Hg3ZnSe2STe (Cm)

Hg3ZnSe2STe was built from Cd3ZnS3Te (R3m; itself made from Cd3ZnS4 by substitution) by replacing Cd by Hg, then replacing 66.7% of the S by Se in an ordered pattern.

Structure relaxed by r2SCAN in our DFT code. Relaxed separately: the hybrid HSE06 (our DFT code), PBEsol (our DFT code) and the machine-learned potential PET-OMAD-S.

Computing times, on virtual CPUs of a shared AMD EPYC server
Method | k-points | One run
r2SCAN (our DFT code) | 5×5×5 | 2 min on 1 CPU
PBEsol (our DFT code) | 5×5×5 | 84 s on 1 CPU
TPSSh (VASP) | 3×3×3 | not given
HSE06 (our DFT code) | 3×3×3 | 2.4 min on 1 CPU
PET-OMAD-S | n/a | under 1 s on 1 CPU
One run is the wall time to compute the 8-atom cell from scratch, at fixed geometry with those k-points, plus any analysis of its bands, orbitals and charges, which differs between methods. Semilocal runs correct the energies, forces and stresses of HSE06 (our DFT code) for a coarse k-mesh, and a single run's time leaves them out.

Spin-orbit coupling is left out of the properties listed below, though the crystal holds Hg and Te. The formation energy's elemental references include the S8 molecule. The HSE06 k-mesh is coarse, which can put its gap about 0.1 eV off.

The crystal is monoclinic, Cm (No. 8), with a = 8.633 Å, b = 8.567 Å, c = 6.101 Å, β = 90.8°. Its sites are S 2a (0.241, 0, 0.240); Se 4b (0.499, 0.265, 0.764); Zn 2a (0.029, 0, 0.997); Hg 2a (0.486, 0, 0.003), 4b (0.238, 0.245, 0.502); Te 2a (0.770, 0, 0.228). Zn has 1 S at 2.34, 2 Se at 2.48 and 1 Te at 2.66 Å; Hg has 1 S at 2.57 to 2.64, 2 Se at 2.63 to 2.75 and 1 Te at 2.76 to 2.80 Å.

Band gap (eV): r2SCAN gives 0.07, HSE06 gives 0.43, PBEsol gives 0.00
Formation energy (eV/atom): r2SCAN gives −0.352, HSE06 gives −0.399, PBEsol gives −0.277, PET-OMAD-S gives −0.272
Volume per atom (Å³): r2SCAN gives 28.20, HSE06 gives 28.25, PBEsol gives 27.51, PET-OMAD-S gives 27.50
Bulk modulus (GPa): PBEsol gives 52
Harmonic-mean electron mass (m_e): HSE06 gives 0.043
Harmonic-mean hole mass (m_e): HSE06 gives 0.14
Shear modulus (GPa): PBEsol gives 16

The r2SCAN gap is so narrow that the bands may be crossed or inverted.

At 0 K, r2SCAN finds a vibration that is very soft or unstable, though PBEsol finds no imaginary vibration at the zone centre.